Crystal record: MgPb3S3Se (R3m)

The starting structure is that of Pb4S3Se (R-3m), with 1/4 of the Pb replaced by Mg in one ordered arrangement.

r2SCAN: meta-GGA DFT (VASP), gave the structure
HSE06: hybrid DFT (VASP), at the r2SCAN geometry

Computing times, on virtual CPUs of a shared Intel Xeon server
Method | k-points | One run
r2SCAN (VASP) | 7×7×7 | 5.6 min on 1 CPU
TASK (VASP) | 7×7×7 | 5.1 min on 1 CPU
revPBE0 (VASP) | 4×4×4 | 4.4 min on 16 CPUs
HSE06 (VASP) | 4×4×4 | 4.4 min on 16 CPUs
One run is the wall time to compute the 8-atom cell from scratch, at fixed geometry with those k-points, plus any analysis of its bands, orbitals and charges, which differs between methods.

Spin-orbit coupling is left out of the properties listed below, though the crystal holds Pb. The formation energy's elemental references include the S8 molecule. Optical values are for the mean permittivity over polarisations, from direct transitions, broadened by 0.1 eV or more, and lack excitons, local fields and phonons. They have a k-mesh of their own (10×10×10), which can leave them a few per cent off. For HSE06 they come from the transitions of r2SCAN, all moved by the difference between the direct gaps, which can jump by a few tenths of an eV where that gap changes its k-point or its bands. The onset of absorption is not the band gap. In tests on known crystals, it was typically 23% too low in PBEsol and 8% too low in r2SCAN, but 9% too high with the hybrid HSE06.

The crystal is trigonal (R3m). Its primitive cell in JSON:
{"lattice_angstrom": [[4.1044, 0.0, 0.0], [2.0522, -3.5545, 0.0], [-2.0522, 1.1848, -13.7059]], "species": ["Mg", "S", "S", "S", "Se", "Pb", "Pb", "Pb"], "fractional": [[0.1257, 0.1257, 0.3772], [0.7595, 0.7595, 0.2786], [0.4921, 0.4921, 0.4762], [0.2463, 0.2463, 0.7388], [0.0023, 0.0023, 0.0068], [0.8698, 0.8698, 0.6094], [0.6226, 0.6226, 0.8679], [0.3817, 0.3817, 0.1451]]}

At 0 K, PBEsol in the program VASP finds no imaginary vibration at the zone centre.

Property | Method and value
Band gap (eV) | r2SCAN gives 0.56, HSE06 gives 0.72
Formation energy (eV/atom) | r2SCAN gives −0.862
Volume per atom (Å³) | r2SCAN gives 25.00
Onset of strong absorption (10 per μm), in eV | r2SCAN gives 2.34, HSE06 gives 2.46

In r2SCAN the gap is indirect; the valence edge is mainly S p and Pb s; the conduction edge is mainly Pb p. revPBE0 typically makes a semiconductor's gap 0.6 eV too wide. The hybrid revPBE0 in the program VASP disagrees on the band gap, giving 1.33 eV. TASK in the program VASP disagrees on the band gap, giving 1.24 eV. mBJ+SOC in the program VASP has no result, as it failed a test of convergence.